Computed properties of Fe8Ga (I4/mmm)

The starting structure is a calculated one from the Alexandria database (agm005548385).

How was it computed?
We optimised the atoms and lattice with plane-wave r2SCAN in our DFT code, keeping the symmetry. We then ran BEEF-vdW (VASP) on the result. For comparison we relaxed it with PBEsol (our DFT code) and the machine-learned potential MACE-MPA-0.

Computing times, on virtual CPUs of a shared AMD EPYC server
Method | k-points | One run
r2SCAN (our DFT code) | 11×11×11 | 2.2 min on 2 CPUs
r2SCAN (VASP) | 11×11×11 | not given
PBEsol (our DFT code) | 11×11×11 | 2.2 min on 1 CPU
BEEF-vdW (VASP) | 11×11×11 | not given
r2SCAN+rVV10 (our DFT code) | 11×11×11 | 64 s on 2 CPUs
MACE-MPA-0 | n/a | under 1 s on 1 CPU
PBEsol+DMFT (w2dynamics) | 12×12×12 | not given
One run is the wall time to compute the 9-atom cell from scratch, at fixed geometry with those k-points, plus any analysis of its bands, orbitals and charges, which differs between methods. DMFT's k-points and times are for primitive cells, which can have fewer atoms, and one run covers its bands and all the iterations of its loop.

r2SCAN tends to overstate a metal's moments. BEEF-vdW is a GGA with nonlocal correlation for dispersion forces, fitted with surface chemistry in mind. The density of states is a broadened average over interpolated bands, and can be 20% or more from the value at the Fermi level itself. Bulk Fe8Ga was computed with parallel spins. At its relaxed geometry under PBEsol, the lower of two antiparallel starts ends about 30 meV per magnetic atom higher, and no other order was tried. That test may not hold for r2SCAN, which finds much larger moments.

Where are the atoms?
Tetragonal, I4/mmm (No. 139), with a = 8.533 Å, c = 2.955 Å
Fe 8h (0.331, 0.331, 0), 8i (0, 0.334, 0)
Ga 2a (0, 0, 0)

What does the calculation predict?
Property | r2SCAN | PBEsol | MACE-MPA-0 | BEEF-vdW
Formation energy (eV/atom) | −0.043 | −0.041 | −0.040 | n/a
Spin moment per atom (μB) | 2.32 | 1.79 | n/a | 2.11
Volume per atom (Å³) | 11.95 | 11.06 | 12.07 | n/a
Bulk modulus (GPa) | n/a | 187 | 175 | n/a
Density of states at E_F (states/eV per atom) | 0.55 | 0.99 | n/a | 0.86
Shear modulus (GPa) | n/a | 97 | 82 | n/a
Debye temperature from elasticity (K) | n/a | 500 | 467 | n/a
Highest phonon at Γ (cm⁻¹) | n/a | 315 | 246 | n/a

It has no band gap in r2SCAN, and the states at the Fermi level are mainly Fe d. Dynamical mean-field theory (PBEsol+DMFT in w2dynamics; U = 6.6 eV and J = 0.82 eV on Fe d) describes the paramagnet at 600 K. Such results depend on U and J. The paramagnet is a bad metal, in which d electrons of Fe scatter too strongly to form quasiparticles, so it has no mass enhancement. It has unscreened d moments of up to 2.0 μB.

What is known of its stability?
At 0 K, PBEsol finds no imaginary vibration at the zone centre.